Relaxed structures: MoSSe

A uniaxial stress strained MoSSe along [11-20]. Positive strain is tensile. Indices refer to the conventional cell of the ordered crystal (R3m). The atoms and the rest of the lattice relaxed, so that the only stress is the imposed one.

MoSSe (R3m), +3% uniaxial strain along [11-20], relaxed in PBE+D3(BJ) (VASP):
{"group": "Cm", "cell": {"a": 5.531, "b": 3.313, "c": 6.38, "beta": 107.38}, "sites": [["Mo", "2a", 0.0054, 0, 0.0109], ["S", "2a", 0.255, 0.5, 0.2592], ["Se", "2a", 0.0736, 0.5, 0.7319]]}

MoSSe (R3m), +3% uniaxial strain along [11-20], other dimensions held, relaxed in PBE+D3(BJ) (VASP):
{"group": "Cm", "cell": {"a": 5.571, "b": 3.313, "c": 6.405, "beta": 106.85}, "sites": [["Mo", "2a", 0.4951, 0.5, 0.9892], ["S", "2a", 0.2482, 0, 0.7429], ["Se", "2a", 0.4227, 0, 0.2659]]}
